SnGeO3 (R32)

This crystal was modelled from PbGeO3 (R32; itself made from Al2O3 by substitution) by replacing Pb by Sn.

We optimised the atoms and lattice with plane-wave PBE in our DFT code, keeping the symmetry. We then ran the hybrid HSE06@PBE (GPAW) on the result. For comparison we relaxed it with the machine-learned potential MACE-MPA-0+D3(BJ) and r2SCAN+rVV10 (our DFT code).

Computing times, on virtual CPUs of a shared Intel Xeon (Granite Rapids) server
Method | k-points | One run
PBE (our DFT code) | 6×6×6 | 24 s on 1 CPU
r2SCAN+rVV10 (our DFT code) | 6×6×6 | 45 s on 1 CPU
HSE06@PBE (GPAW) | 3×3×3 | not given
MACE-MPA-0+D3(BJ) | n/a | under 1 s on 1 CPU
One run is the wall time to compute the 10-atom cell from scratch, at fixed geometry with those k-points, plus any analysis of its bands, orbitals and charges, which differs between methods.

A machine-learned potential finds that this structure, once disturbed, distorts and gains at least 230 meV per atom.

data_SnGeO3
_symmetry_space_group_name_H-M 'R32'
_symmetry_Int_Tables_number 155
_cell_length_a 5.634
_cell_length_b 5.634
_cell_length_c 14.113
_cell_angle_alpha 90
_cell_angle_beta 90
_cell_angle_gamma 120
loop_
_atom_site_label
_atom_site_fract_x
_atom_site_fract_y
_atom_site_fract_z
O1 0 0.7479 0
O2 0 0.406 0.5
Ge1 0 0 0.1036
Sn1 0 0 0.3918

Sn has 3 O at 2.30 Å; Ge has 6 O at 1.93 to 2.04 Å.

At 0 K, PBE finds it unstable, with imaginary vibration at the zone centre (down to 79i cm⁻¹).

Property | PBE | HSE06@PBE | MACE-MPA-0+D3(BJ) | r2SCAN+rVV10
Band gap (eV) | 0.66 | 1.41 | n/a | 0.55
Formation energy (eV/atom) | −1.138 | n/a | −1.451 | −1.311
Volume per atom (Å³) | 12.93 | n/a | 12.57 | 12.29
Bulk modulus (GPa) | 135 | n/a | 145 | n/a
Harmonic-mean electron mass (m_e) | n/a | n/a | n/a | 0.251
Harmonic-mean hole mass (m_e) | 0.53 | n/a | n/a | 0.32

In PBE the gap is nearly direct.